Relaxed structures from a DFT study of P on Ga's site in GaSb (F-43m)

They can include metastable forms and reference structures, such as a clean host or a free molecule. Learned potentials proposed many of the starting structures, and made any amorphous part.

A periodic cell (Ga26PSb27, charge +2), relaxed in r2SCAN+rVV10:
54
Lattice="9.157 0 -9.157 0 9.157 -9.157 9.157 9.157 0" pbc="T T T"
Sb 10.679 10.681 -16.778
Sb 13.75 13.751 -16.768
Sb 16.799 16.798 -16.8
Sb 10.683 7.629 -13.702
Sb 7.633 10.678 -13.707
Sb 13.738 10.714 -13.732
Sb 10.707 13.75 -13.724
Sb 16.768 13.751 -13.743
Sb 13.736 16.794 -13.735
Ga 6.107 6.122 -12.205
Ga 9.156 9.156 -12.19
Ga 12.199 12.206 -12.193
Sb 10.677 4.601 -10.674
Sb 7.629 7.636 -10.679
Sb 13.709 7.629 -10.687
Sb 4.598 10.677 -10.667
Sb 10.68 10.681 -10.68
Sb 16.791 10.677 -10.691
Sb 7.631 13.7 -10.686
Sb 13.725 13.751 -10.698
Sb 10.674 16.796 -10.67
P 9.16 0.015 -9.155
Ga 9.156 6.127 -9.156
Ga 12.192 9.154 -9.162
Ga 9.158 12.193 -9.156
Ga 6.097 3.065 -9.112
Ga 3.062 6.092 -9.092
Ga 6.122 9.157 -9.149
Sb 7.635 4.601 -7.639
Sb 4.604 7.633 -7.626
Sb 10.685 7.633 -7.632
Sb 7.636 10.682 -7.631
Sb 13.715 10.676 -7.644
Sb 10.684 13.702 -7.627
Ga 6.097 0.056 -6.098
Ga 3.068 3.045 -6.1
Ga 9.097 3.074 -6.082
Ga 0.06 6.095 -6.094
Ga 6.094 6.085 -6.1
Ga 12.209 6.122 -6.107
Ga 3.067 9.097 -6.081
Ga 9.157 9.154 -6.121
Ga 6.119 12.206 -6.116
Sb 4.578 4.569 -4.579
Sb 7.63 7.626 -4.611
Sb 10.68 10.678 -4.604
Ga 3.061 0.056 -3.058
Ga 6.087 3.046 -3.056
Ga 0.057 3.07 -3.071
Ga 3.06 6.084 -3.058
Ga 9.098 6.094 -3.061
Ga 6.09 9.092 -3.073
Ga 6.097 6.091 -0.064
Ga 3.06 3.069 -0.044

A periodic cell (Ga26PSb27), relaxed in r2SCAN+rVV10 with forces of up to 0.13 eV/Å left:
54
Lattice="9.157 0 -9.157 0 9.157 -9.157 9.157 9.157 0" pbc="T T T"
Ga 15.255 15.278 -18.247
Sb 10.581 10.603 -16.897
Sb 13.692 13.683 -16.802
Sb 16.664 16.832 -16.625
Ga 15.243 12.203 -15.253
Ga 18.266 15.265 -15.241
Sb 13.719 10.648 -13.75
Sb 10.666 13.685 -13.773
Sb 10.664 7.622 -13.73
Sb 7.609 10.697 -13.702
Sb 16.786 13.695 -13.706
Sb 13.736 16.716 -13.736
Ga 6.129 6.086 -12.187
Ga 12.227 6.133 -12.205
Ga 9.159 9.169 -12.204
Ga 15.292 9.159 -12.175
Ga 12.218 12.205 -12.226
Ga 9.226 15.284 -12.208
Sb 10.856 16.83 -10.796
Sb 10.689 4.606 -10.689
Sb 7.635 7.641 -10.68
Sb 13.749 7.638 -10.653
Sb 4.619 10.698 -10.709
Sb 10.686 10.699 -10.682
Sb 13.77 13.694 -10.685
Sb 16.849 10.691 -10.611
Sb 7.664 13.808 -10.65
Ga 9.159 6.117 -9.153
Ga 6.112 9.169 -9.155
Ga 12.205 9.168 -9.154
Ga 9.158 12.223 -9.156
Ga 12.237 15.26 -9.202
P 9.109 18.149 -9.203
Ga 6.11 3.042 -9.108
Sb 10.66 13.795 -7.654
Sb 7.626 4.606 -7.622
Sb 4.588 7.622 -7.649
Sb 10.686 7.639 -7.625
Sb 7.632 10.699 -7.627
Sb 13.701 10.701 -7.605
Ga 9.109 3.006 -6.142
Ga 3.027 3.118 -6.121
Ga 6.111 6.132 -6.084
Ga 12.189 6.071 -6.122
Ga 3.01 9.12 -6.15
Ga 9.158 9.169 -6.105
Ga 6.008 0.037 -6.009
Sb 4.583 4.598 -4.574
Sb 7.659 7.638 -4.559
Sb 10.704 10.698 -4.603
Ga 3.149 0.035 -3.146
Ga 0.039 3.04 -3.04
Ga 6.14 3.126 -3.022
Ga 3.019 3.006 -0.056

A periodic cell (Ga26PSb27, charge -2), relaxed in r2SCAN+rVV10 with forces of up to 0.10 eV/Å left:
54
Lattice="9.157 0 -9.157 0 9.157 -9.157 9.157 9.157 0" pbc="T T T"
Sb 10.384 10.425 -17.082
Sb 13.625 13.633 -16.776
Sb 16.696 16.727 -16.675
Ga 12.136 9.341 -15.336
Ga 9.152 6.131 -15.178
Ga 15.245 12.229 -15.217
Sb 10.703 13.641 -13.839
Sb 10.713 7.707 -13.735
Sb 13.795 10.646 -13.679
Sb 7.628 10.747 -13.748
Sb 16.79 13.735 -13.683
Sb 13.724 16.82 -13.745
Ga 9.25 15.215 -12.332
Ga 6.11 6.142 -12.202
Ga 12.231 6.191 -12.181
Ga 9.147 9.2 -12.224
Ga 12.262 12.23 -12.226
Ga 9.09 3.024 -12.101
Ga 15.425 9.268 -12.047
Sb 10.699 4.614 -10.693
Sb 7.641 7.671 -10.674
Sb 4.566 10.744 -10.684
Sb 10.678 10.742 -10.695
Sb 13.789 13.736 -10.675
Sb 7.662 13.842 -10.656
Sb 10.792 16.74 -10.749
Sb 13.762 7.695 -10.637
Sb 17.095 10.52 -10.372
P 8.494 16.521 -9.81
Ga 6.213 3.022 -9.221
Ga 3.137 6.129 -9.153
Ga 9.162 6.113 -9.151
Ga 6.09 9.197 -9.165
Ga 12.199 9.213 -9.152
Ga 9.16 12.266 -9.156
Ga 12.052 2.946 -9.116
Ga 15.13 6.048 -9.079
Sb 13.704 10.8 -7.657
Sb 10.656 13.849 -7.655
Sb 7.624 4.612 -7.612
Sb 4.583 7.706 -7.594
Sb 10.682 7.668 -7.634
Sb 7.623 10.739 -7.638
Ga 9.203 2.953 -6.252
Ga 6.019 0.111 -6.091
Ga 3.032 3.183 -6.123
Ga 12.2 6.101 -6.117
Ga 6.14 6.189 -6.078
Ga 9.165 9.212 -6.113
Sb 4.593 4.658 -4.563
Sb 10.657 10.799 -4.606
Sb 7.682 7.693 -4.547
Ga 3.063 0.108 -3.131
Ga 6.136 3.132 -3.018

A periodic cell (Ga26PSb27, charge -2, net moment 2 μB), relaxed in r2SCAN+rVV10 with forces of up to 0.18 eV/Å left:
54
Lattice="9.157 0 -9.157 0 9.157 -9.157 9.157 9.157 0" pbc="T T T"
Ga 12.068 12.082 -18.264
Ga 15.17 15.214 -18.238
Sb 10.379 10.426 -17.088
Sb 13.633 13.636 -16.796
Sb 16.638 16.776 -16.69
Ga 12.125 9.316 -15.354
Ga 9.219 12.1 -15.394
Ga 12.215 15.238 -15.263
Ga 9.133 6.15 -15.232
Ga 15.237 12.226 -15.231
Sb 10.705 7.689 -13.75
Sb 10.682 13.657 -13.823
Sb 7.643 10.746 -13.723
Sb 13.766 10.654 -13.705
Sb 16.802 13.726 -13.707
Sb 13.753 16.781 -13.735
Ga 9.253 15.24 -12.273
Ga 9.142 3.014 -12.156
Ga 6.128 6.11 -12.191
Ga 12.218 6.173 -12.186
Ga 9.159 9.179 -12.214
Ga 12.244 12.228 -12.235
Ga 6.154 12.291 -12.161
Ga 15.39 9.281 -12.078
Sb 10.779 16.811 -10.785
Sb 10.709 4.586 -10.688
Sb 7.649 7.65 -10.668
Sb 13.769 7.677 -10.656
Sb 4.596 10.739 -10.675
Sb 10.694 10.718 -10.685
Sb 13.764 13.735 -10.672
Sb 7.671 13.839 -10.646
Sb 17.061 10.562 -10.396
Ga 6.153 3.026 -9.171
Ga 3.084 6.149 -9.175
Ga 9.162 6.081 -9.152
Ga 6.105 9.178 -9.153
Ga 9.158 12.236 -9.154
Ga 12.208 9.173 -9.146
Sb 7.628 4.59 -7.6
Sb 10.684 7.633 -7.629
Sb 4.574 7.685 -7.604
Sb 7.635 10.714 -7.616
Sb 13.702 10.754 -7.626
Sb 10.664 13.823 -7.649
Ga 3.045 3.158 -6.108
Ga 6.136 6.174 -6.084
Ga 9.176 9.174 -6.097
Ga 6.038 0.091 -6.04
Sb 4.6 4.643 -4.556
Sb 10.699 10.748 -4.6
Sb 7.666 7.679 -4.534
Ga 3.128 0.07 -3.119
P 8.399 7.929 -0.731

A periodic cell (Ga26PSb27, charge -4), relaxed in r2SCAN+rVV10 with forces of up to 0.11 eV/Å left:
54
Lattice="9.157 0 -9.157 0 9.157 -9.157 9.157 9.157 0" pbc="T T T"
Sb 10.302 10.267 -17.099
Sb 13.482 13.488 -16.855
Sb 16.28 16.53 -16.376
Ga 12.112 9.237 -15.374
Ga 9.244 12.076 -15.427
Ga 15.203 12.21 -15.251
Ga 9.054 6.074 -15.126
Sb 13.922 16.723 -13.963
Sb 10.678 13.699 -13.856
Sb 10.659 7.67 -13.737
Sb 13.74 10.599 -13.722
Sb 7.637 10.901 -13.673
Sb 16.839 13.544 -13.619
Ga 12.447 18.251 -12.438
Ga 12.247 12.249 -12.272
Ga 15.315 15.21 -12.254
Ga 12.167 6.086 -12.227
Ga 9.134 9.235 -12.243
Ga 15.373 9.222 -12.079
Ga 6.396 12.557 -11.874
Sb 4.612 10.768 -10.805
Sb 10.846 17.057 -10.815
Sb 10.649 4.489 -10.717
Sb 7.63 7.66 -10.711
Sb 13.637 7.685 -10.693
Sb 10.624 10.832 -10.7
Sb 13.793 13.728 -10.697
Sb 7.893 14.445 -10.376
Sb 17.098 10.245 -10.273
Ga 3.082 6.237 -9.318
Ga 15.387 12.091 -9.309
Ga 9.139 6.057 -9.195
Ga 6.075 9.229 -9.21
Ga 12.147 9.258 -9.176
Ga 2.83 11.89 -9.196
Ga 9.13 12.426 -9.157
Ga 14.913 6.043 -9.059
P 8.86 16.676 -9.084
Sb 4.599 7.675 -7.65
Sb 10.646 7.659 -7.681
Sb 7.629 10.779 -7.694
Sb 13.659 10.871 -7.685
Sb 10.667 14 -7.66
Sb 7.61 4.548 -7.646
Ga 12.196 6.072 -6.193
Ga 6.088 0.318 -6.098
Ga 2.988 3.261 -6.137
Ga 6.116 6.139 -6.105
Ga 9.167 9.255 -6.141
Sb 7.662 7.698 -4.61
Sb 10.764 10.726 -4.599
Sb 4.653 4.596 -4.515
Ga 9.4 6.276 -3.168
Ga 9.084 11.908 -2.891

A periodic cell (Ga26PSb27, charge -3, net moment 1 μB), relaxed in r2SCAN+rVV10 with forces of up to 0.18 eV/Å left:
54
Lattice="9.157 0 -9.157 0 9.157 -9.157 9.157 9.157 0" pbc="T T T"
Ga 12.037 12.047 -18.287
Ga 15.138 15.21 -18.191
Sb 10.37 10.362 -17.098
Sb 13.59 13.608 -16.796
Sb 16.651 16.778 -16.658
Ga 9.201 12.066 -15.425
Ga 12.146 9.328 -15.331
Ga 9.12 6.157 -15.197
Ga 15.221 12.232 -15.217
Sb 10.69 13.627 -13.861
Sb 13.731 16.803 -13.762
Sb 10.717 7.689 -13.73
Sb 13.813 10.621 -13.66
Sb 7.613 10.747 -13.742
Sb 16.794 13.733 -13.693
Ga 9.304 15.234 -12.305
Ga 6.11 6.135 -12.207
Ga 12.228 6.169 -12.167
Ga 9.149 9.197 -12.231
Ga 12.264 12.23 -12.245
Ga 18.224 12.154 -12.103
Ga 6.195 12.319 -12.117
Ga 15.45 9.234 -12.019
Sb 10.804 16.819 -10.769
Sb 10.687 4.586 -10.689
Sb 7.643 7.664 -10.675
Sb 4.576 10.738 -10.708
Sb 10.674 10.751 -10.7
Sb 13.778 13.741 -10.675
Sb 13.758 7.678 -10.623
Sb 7.698 13.936 -10.621
Sb 17.121 10.472 -10.337
P 8.478 16.703 -9.814
Ga 3.113 6.159 -9.188
Ga 6.086 9.194 -9.165
Ga 12.198 9.22 -9.155
Ga 15.366 12.164 -9.246
Ga 9.148 12.279 -9.164
Ga 9.166 6.104 -9.147
Sb 13.696 10.816 -7.654
Sb 10.647 13.877 -7.664
Sb 7.628 4.589 -7.62
Sb 4.591 7.686 -7.593
Sb 10.681 7.671 -7.63
Sb 7.615 10.748 -7.639
Ga 5.993 0.106 -6.08
Ga 3.025 3.209 -6.126
Ga 12.2 6.081 -6.123
Ga 6.154 6.172 -6.077
Ga 9.159 9.22 -6.109
Sb 10.667 10.806 -4.608
Sb 4.613 4.644 -4.543
Sb 7.698 7.676 -4.542
Ga 3.087 0.082 -3.168

A periodic cell (Ga26PSb27, charge -1, net moment 1 μB), relaxed in r2SCAN+rVV10 with forces of up to 0.19 eV/Å left:
54
Lattice="9.157 0 -9.157 0 9.157 -9.157 9.157 9.157 0" pbc="T T T"
Ga 12.105 12.122 -18.252
Ga 15.191 15.213 -18.274
Sb 10.404 10.499 -17.064
Sb 13.662 13.675 -16.789
Sb 16.701 16.753 -16.731
Ga 12.105 9.297 -15.367
Ga 9.22 12.13 -15.362
Ga 12.219 15.251 -15.252
Ga 9.176 6.121 -15.228
Ga 15.245 12.227 -15.245
Sb 10.684 13.682 -13.803
Sb 10.703 7.688 -13.747
Sb 7.65 10.733 -13.732
Sb 13.723 10.681 -13.747
Sb 16.798 13.716 -13.7
Sb 13.758 16.773 -13.713
Ga 9.2 15.219 -12.275
Ga 6.137 6.104 -12.177
Ga 12.23 6.179 -12.191
Ga 9.157 9.177 -12.212
Ga 12.227 12.229 -12.226
Ga 15.335 9.303 -12.136
Sb 10.742 16.758 -10.76
Sb 10.729 4.614 -10.669
Sb 7.648 7.654 -10.666
Sb 13.777 7.689 -10.661
Sb 4.584 10.73 -10.663
Sb 10.693 10.708 -10.684
Sb 13.772 13.717 -10.672
Sb 7.649 13.78 -10.665
Sb 17.006 10.617 -10.461
Ga 6.104 9.176 -9.154
Ga 9.16 12.221 -9.153
Ga 6.135 3.037 -9.086
Ga 3.087 6.119 -9.136
Ga 9.162 6.099 -9.149
Ga 12.206 9.168 -9.146
Sb 7.642 4.612 -7.584
Sb 10.689 7.634 -7.624
Sb 4.568 7.687 -7.609
Sb 7.633 10.707 -7.618
Sb 13.706 10.711 -7.6
Sb 10.682 13.766 -7.63
Ga 6.077 0.05 -6.052
Ga 3.069 3.123 -6.084
Ga 6.122 6.178 -6.081
Ga 9.17 9.168 -6.104
Sb 4.599 4.639 -4.555
Sb 10.713 10.71 -4.601
Sb 7.653 7.688 -4.535
Ga 3.106 0.048 -3.077
Ga 0.07 3.039 -3.018
Ga 6.126 3.094 -3.031
P 8.322 8.084 -0.833

A periodic cell (Ga26PSb27, charge -2), relaxed in r2SCAN+rVV10 with forces of up to 0.18 eV/Å left:
54
Lattice="9.157 0 -9.157 0 9.157 -9.157 9.157 9.157 0" pbc="T T T"
Ga 12.087 12.135 -18.191
Ga 15.319 15.361 -18.176
Sb 17.024 17.026 -16.99
Sb 10.441 10.456 -16.924
Sb 13.709 13.738 -16.8
Ga 15.371 18.286 -15.391
Ga 12.146 9.22 -15.274
Ga 12.187 15.236 -15.259
Ga 18.191 15.347 -15.298
Ga 15.237 12.256 -15.234
Sb 13.854 16.749 -13.872
Sb 10.636 13.707 -13.755
Sb 10.664 7.625 -13.739
Sb 7.567 10.699 -13.703
Sb 13.729 10.699 -13.726
Sb 16.784 13.749 -13.702
Ga 12.367 18.251 -12.329
Ga 12.177 6.122 -12.165
Ga 9.135 9.16 -12.223
Ga 12.185 12.217 -12.205
Ga 15.239 15.248 -12.192
Ga 15.274 9.21 -12.147
Ga 6.072 12.215 -12.136
Ga 18.198 12.167 -12.094
Sb 10.838 16.665 -10.817
Sb 7.617 7.631 -10.673
Sb 13.743 7.628 -10.653
Sb 10.663 10.679 -10.674
Sb 13.713 13.725 -10.651
Sb 10.658 4.569 -10.648
Sb 4.513 10.674 -10.644
Sb 7.595 13.769 -10.63
Sb 16.889 10.511 -10.474
Ga 3.087 6.087 -9.055
Ga 9.12 6.083 -9.13
Ga 6.104 9.177 -9.145
Ga 12.204 9.156 -9.142
Ga 9.161 12.231 -9.143
Ga 15.224 12.168 -9.133
Sb 7.573 4.579 -7.595
Sb 10.659 7.626 -7.622
Sb 4.589 7.674 -7.576
Sb 7.624 10.714 -7.6
Sb 13.678 10.701 -7.576
Sb 10.645 13.76 -7.569
Ga 9.111 2.992 -6.124
Ga 6.071 6.102 -6.057
Ga 9.163 9.171 -6.08
Ga 12.134 12.195 -6.036
Sb 7.597 7.661 -4.569
Sb 4.543 4.576 -4.535
Sb 10.648 10.655 -4.467
Ga 9.094 6.083 -3.073
P 1.198 0.727 -1.292

A periodic cell (Ga26PSb27, charge -2), relaxed in r2SCAN+rVV10 with forces of up to 0.15 eV/Å left:
54
Lattice="9.157 0 -9.157 0 9.157 -9.157 9.157 9.157 0" pbc="T T T"
Ga 15.173 15.186 -18.268
Sb 10.398 10.444 -17.072
Sb 13.638 13.673 -16.778
Sb 16.732 16.722 -16.705
Ga 12.139 9.383 -15.343
Ga 9.186 6.156 -15.186
Ga 15.25 12.256 -15.22
Sb 7.649 10.752 -13.764
Sb 10.703 13.679 -13.834
Sb 10.742 7.733 -13.74
Sb 13.795 10.673 -13.682
Sb 16.793 13.785 -13.699
Sb 13.725 16.878 -13.744
Ga 9.218 15.192 -12.293
Ga 6.108 6.188 -12.21
Ga 12.238 6.195 -12.18
Ga 9.17 9.221 -12.225
Ga 12.263 12.258 -12.226
Ga 9.062 3.073 -12.11
Ga 15.416 9.29 -12.063
Sb 10.7 4.625 -10.689
Sb 7.651 7.702 -10.672
Sb 4.559 10.758 -10.664
Sb 10.704 10.75 -10.689
Sb 7.637 13.778 -10.682
Sb 13.778 13.788 -10.679
Sb 10.774 16.734 -10.733
Sb 13.79 7.697 -10.645
Sb 17.055 10.58 -10.417
P 8.487 16.637 -9.833
Ga 6.204 3.072 -9.256
Ga 9.167 6.134 -9.15
Ga 6.099 9.219 -9.15
Ga 12.229 9.216 -9.151
Ga 9.174 12.269 -9.151
Ga 12.059 2.973 -9.09
Ga 3.132 6.158 -9.133
Sb 13.734 10.813 -7.67
Sb 7.633 4.62 -7.62
Sb 4.586 7.73 -7.577
Sb 10.691 7.688 -7.631
Sb 7.636 10.753 -7.62
Sb 10.673 13.846 -7.647
Ga 9.229 2.976 -6.251
Ga 6.063 0.107 -6.12
Ga 3.045 3.163 -6.12
Ga 12.213 6.134 -6.109
Ga 6.146 6.191 -6.077
Ga 9.171 9.215 -6.09
Sb 4.598 4.655 -4.564
Sb 10.647 10.818 -4.586
Sb 7.68 7.695 -4.527
Ga 3.046 0.121 -3.095
Ga 6.125 3.092 -3.038

A periodic cell (Ga63PSb64), relaxed in r2SCAN+rVV10:
128
Lattice="-12.2093 0 12.2093 0 12.2093 12.2093 -12.2093 12.2093 0" pbc="T T T"
Ga -3.046 3.03 0.04
Ga -0.031 3.043 3.05
Ga -6.11 9.152 3.045
Ga -9.185 12.186 3.024
Ga -3.119 0.006 3.115
Ga -3.062 6.108 3.058
Sb -4.582 4.577 4.58
Sb -7.634 7.63 4.575
Sb -10.702 10.675 4.571
Sb -13.748 13.731 4.59
Ga -6.106 6.103 6.103
Ga -3.053 9.149 6.102
Ga -9.165 9.152 6.098
Ga -12.215 12.202 6.107
Ga -6.105 12.192 6.105
Ga -9.16 15.243 6.096
Ga -15.267 15.265 6.116
Ga -12.207 18.289 6.097
Sb -7.629 4.577 7.628
Sb -10.689 7.626 7.626
Sb -4.579 7.629 7.631
Sb -13.742 10.676 7.631
Sb -7.637 10.677 7.631
Sb -16.792 13.729 7.627
Sb -10.688 13.731 7.63
Sb -13.739 16.79 7.637
Ga -9.093 0.005 9.09
Ga -9.151 6.108 9.147
Ga -9.153 18.301 9.147
Ga -12.173 3.029 9.166
Ga -6.109 9.148 9.156
Ga -12.211 9.15 9.153
Ga -15.264 12.206 9.154
Ga -9.161 12.204 9.156
Ga -3.026 12.17 9.184
Ga -6.098 15.243 9.157
Ga -18.301 15.266 9.151
Ga -12.213 15.257 9.158
Ga -15.25 18.332 9.168
Sb -10.68 4.59 10.679
Sb -13.739 7.627 10.679
Sb -7.63 7.624 10.686
Sb -16.788 10.676 10.676
Sb -10.686 10.677 10.682
Sb -4.586 10.669 10.694
Sb -19.827 13.732 10.67
Sb -13.736 13.73 10.682
Sb -7.634 13.732 10.684
Sb -16.78 16.791 10.679
Sb -10.684 16.786 10.68
Sb -13.723 19.866 10.694
Ga -9.16 3.043 12.176
Ga -12.212 6.105 12.206
Ga -9.158 9.149 12.207
Ga -15.266 9.15 12.207
Ga -18.311 12.202 12.203
Ga -12.21 12.204 12.208
Ga -6.113 12.203 12.211
Ga -15.261 15.257 12.206
Ga -9.161 15.259 12.21
Ga -18.323 18.288 12.212
Ga -12.211 18.311 12.208
Ga -6.097 18.29 12.204
Ga -15.28 21.354 12.232
P -12.199 24.351 12.22
Sb -13.739 4.59 13.739
Sb -16.793 7.626 13.73
Sb -10.684 7.625 13.734
Sb -19.846 10.675 13.717
Sb -13.737 10.677 13.733
Sb -7.636 10.677 13.737
Sb -16.789 13.731 13.731
Sb -10.685 13.732 13.734
Sb -22.919 13.762 13.707
Sb -19.856 16.762 13.727
Sb -13.738 16.787 13.735
Sb -7.641 16.793 13.736
Sb -16.806 19.816 13.737
Sb -10.7 19.868 13.719
Sb -4.601 13.73 13.751
Sb -13.856 22.89 13.825
Ga -9.173 18.334 15.246
Ga -12.212 9.149 15.26
Ga -6.116 9.137 15.256
Ga -15.262 12.204 15.257
Ga -9.157 12.208 15.262
Ga -18.323 15.243 15.258
Ga -12.209 15.259 15.258
Ga -6.122 15.268 15.267
Ga -21.377 18.289 15.251
Ga -15.272 18.3 15.266
Ga -12.248 21.365 15.261
Sb -13.733 7.624 16.789
Sb -16.788 10.677 16.782
Sb -10.682 10.676 16.782
Sb -19.854 13.712 16.774
Sb -13.735 13.732 16.785
Sb -7.629 13.729 16.79
Sb -22.901 16.763 16.774
Sb -16.794 16.767 16.791
Sb -10.682 16.792 16.778
Sb -19.85 19.817 16.778
Sb -13.742 19.819 16.798
Sb -16.813 22.862 16.806
Ga -9.163 9.136 18.301
Ga -12.208 12.204 18.306
Ga -15.262 15.243 18.321
Ga -9.153 15.267 18.299
Ga -18.317 18.3 18.311
Ga -12.214 18.291 18.321
Ga -15.264 21.346 18.319
Ga -18.314 24.396 18.314
Sb -13.725 10.671 19.834
Sb -10.669 13.73 19.82
Sb -19.837 16.768 19.835
Sb -22.892 19.819 19.824
Sb -16.783 19.815 19.844
Sb -19.822 22.861 19.813
Sb -16.772 13.71 19.857
Sb -13.728 16.756 19.858
Ga -15.255 18.289 21.373
Ga -18.309 21.346 21.363
Ga -24.394 21.36 21.351
Sb -22.797 22.89 22.777
Sb -13.701 13.728 22.931
Sb -16.769 16.756 22.9
Sb -19.829 19.818 22.885
Ga -21.364 21.362 24.383

A periodic cell (Ga63PSb64, charge -1, net moment 1 μB), relaxed in r2SCAN+rVV10:
128
Lattice="-12.2093 0 12.2093 0 12.2093 12.2093 -12.2093 12.2093 0" pbc="T T T"
Ga -3.016 3.019 0.048
Ga -9.158 9.177 0.028
Ga -9.165 6.124 3.046
Ga -3.072 0.053 3.072
Ga -6.113 3.072 3.066
Ga -12.184 9.178 3.051
Sb -4.581 4.601 4.583
Sb -7.64 7.656 4.571
Sb -10.666 10.734 4.551
Sb -13.718 13.777 4.561
Ga -9.143 3.071 6.098
Ga -3.057 3.055 6.098
Ga -6.106 6.135 6.103
Ga -0.01 6.056 6.052
Ga -9.18 9.178 6.092
Ga -12.226 12.213 6.084
Sb -7.626 4.601 7.629
Sb -10.694 7.636 7.625
Sb -4.575 7.652 7.636
Sb -13.738 10.688 7.626
Sb -7.637 10.685 7.628
Sb -16.798 13.733 7.621
Sb -10.692 13.737 7.62
Sb -13.745 16.789 7.625
Ga -9.137 0.053 9.138
Ga -12.213 15.262 9.148
Ga -12.161 3.019 9.195
Ga -6.111 3.055 9.153
Ga -9.159 6.118 9.159
Ga -3.049 6.11 9.162
Ga -12.217 9.158 9.156
Ga -6.093 9.185 9.169
Ga -15.268 12.21 9.15
Ga -9.162 12.215 9.15
Sb -10.651 4.578 10.702
Sb -13.736 7.626 10.682
Sb -7.628 7.647 10.679
Sb -16.792 10.688 10.681
Sb -10.686 10.686 10.68
Sb -4.554 10.707 10.687
Sb -13.739 13.738 10.679
Sb -7.633 13.743 10.679
Sb -19.857 13.777 10.702
Sb -16.794 16.789 10.675
Sb -10.684 16.789 10.678
Sb -13.74 19.856 10.678
P -0.854 11.11 11.352
Ga -12.215 6.088 12.205
Ga -6.159 6.055 12.2
Ga -15.263 9.157 12.202
Ga -9.162 9.155 12.211
Ga -18.333 12.212 12.193
Ga -12.213 12.21 12.206
Ga -6.111 12.202 12.203
Ga -15.27 15.262 12.205
Ga -9.158 15.265 12.21
Ga -12.227 18.312 12.192
Ga -15.327 21.309 12.239
Ga -21.459 15.182 12.299
Sb -23.132 13.547 13.496
Sb -16.793 7.637 13.726
Sb -10.688 7.627 13.731
Sb -13.739 10.686 13.733
Sb -7.635 10.684 13.739
Sb -16.797 13.737 13.727
Sb -10.685 13.738 13.734
Sb -4.614 13.753 13.743
Sb -19.879 16.751 13.728
Sb -13.74 16.788 13.735
Sb -7.638 16.798 13.738
Sb -16.856 19.778 13.736
Sb -10.698 19.843 13.722
Sb -13.791 22.87 13.748
Sb -13.718 4.578 13.768
Sb -19.867 10.734 13.753
Ga -18.328 9.178 15.241
Ga -21.471 12.339 15.157
Ga -24.33 15.183 15.168
Ga -15.259 6.119 15.261
Ga -12.208 9.155 15.257
Ga -15.268 12.215 15.257
Ga -9.155 12.215 15.264
Ga -18.324 15.263 15.262
Ga -12.209 15.264 15.261
Ga -21.37 18.298 15.258
Ga -15.272 18.313 15.26
Ga -18.321 21.354 15.262
Sb -22.901 16.752 16.749
Sb -13.739 7.647 16.792
Sb -16.791 10.685 16.783
Sb -10.68 10.684 16.784
Sb -19.867 13.732 16.761
Sb -13.74 13.742 16.787
Sb -7.628 13.744 16.791
Sb -16.784 16.786 16.79
Sb -10.681 16.797 16.782
Sb -19.844 19.838 16.784
Sb -13.742 19.855 16.776
Sb -16.782 22.892 16.779
Ga -15.249 9.184 18.327
Ga -18.334 12.215 18.295
Ga -12.215 12.201 18.309
Ga -21.366 15.264 18.303
Ga -15.269 15.259 18.324
Ga -18.317 18.309 18.311
Ga -12.222 18.303 18.318
Ga -21.366 21.354 18.308
Ga -15.268 21.364 18.317
Ga -18.319 24.402 18.31
Sb -16.798 13.728 19.831
Sb -10.677 13.752 19.806
Sb -19.838 16.786 19.843
Sb -22.891 19.779 19.773
Sb -16.786 19.827 19.842
Sb -19.849 22.892 19.846
Sb -13.732 10.707 19.866
Sb -13.725 16.752 19.871
Ga -24.388 21.31 21.301
Ga -15.217 12.297 21.411
Ga -18.305 15.259 21.359
Ga -21.367 18.313 21.356
Ga -15.256 18.294 21.372
Ga -18.311 21.363 21.361
Sb -22.878 22.87 22.838
Sb -16.758 16.753 22.903
Sb -19.851 19.855 22.887
Sb -13.59 13.64 23.039
Ga -18.31 18.303 24.407
